Hf4Sb2AsP (P-3m1)

The starting structure is a calculated one from the Open Quantum Materials Database.

Our DFT code relaxed the cell in r2SCAN, with our DFT code's soft PAW datasets, plane waves to 500 eV, Gaussian smearing of 0.1 eV. A copy was also relaxed with PBEsol (our DFT code) and the machine-learned potential SevenNet-0.

Computing times, on virtual CPUs of a shared Intel Xeon server
Method | k-points | One run
r2SCAN (our DFT code) | 11×11×3 | 2.9 min on 1 CPU
PBEsol (our DFT code) | 11×11×3 | 2.3 min on 1 CPU
OFR2 (VASP) | 11×11×3 | not given
r2SCAN+SOC (our DFT code) | 11×11×3 | 2.1 min on 4 CPUs
HISS (our DFT code) | 9×9×3 | 97 s on 8 CPUs
HSE06 (our DFT code) | 9×9×3 | 95 s on 8 CPUs
HSE06 (VASP) | 12×12×4 | not given
SevenNet-0 | n/a | under 1 s on 1 CPU
One run is the wall time to compute the 8-atom cell from scratch, at fixed geometry with those k-points, plus any analysis of its bands, orbitals and charges, which differs between methods. HSE06 (VASP) takes its exact exchange from every second k-point along each axis.

The formation energy's elemental references include orthorhombic P. The density of states is a broadened average over interpolated bands, and can be 20% or more from the value at the Fermi level itself.

The crystal is trigonal, P-3m1 (No. 164), with a = 3.853 Å, c = 13.126 Å. Its sites are P 1b (0, 0, 1/2); As 1a (0, 0, 0); Sb 2d (2/3, 1/3, 0.2535); Hf 2d (1/3, 2/3, 0.1099), 2d (1/3, 2/3, 0.3999).

Formation energy (eV/atom): r2SCAN gives −1.011, PBEsol gives −0.952, SevenNet-0 gives −0.891
Volume per atom (Å³): r2SCAN gives 21.09, PBEsol gives 20.54, SevenNet-0 gives 21.24
Bulk modulus (GPa): r2SCAN gives 124, PBEsol gives 127, SevenNet-0 gives 107
Density of states at E_F (states/eV per atom): r2SCAN gives 0.22, PBEsol gives 0.22
Shear modulus (GPa): r2SCAN gives 70, PBEsol gives 68, SevenNet-0 gives 29
Debye temperature from elasticity (K): r2SCAN gives 309, PBEsol gives 305, SevenNet-0 gives 201
Highest phonon at Γ (cm⁻¹): PBEsol gives 379, SevenNet-0 gives 324

It has no band gap in r2SCAN, and the states at the Fermi level are mainly Hf d. It has none in HISS or HSE06 either.

At 0 K, PBEsol finds no imaginary vibration at the zone centre, though SevenNet-0 finds a vibration that is very soft or unstable.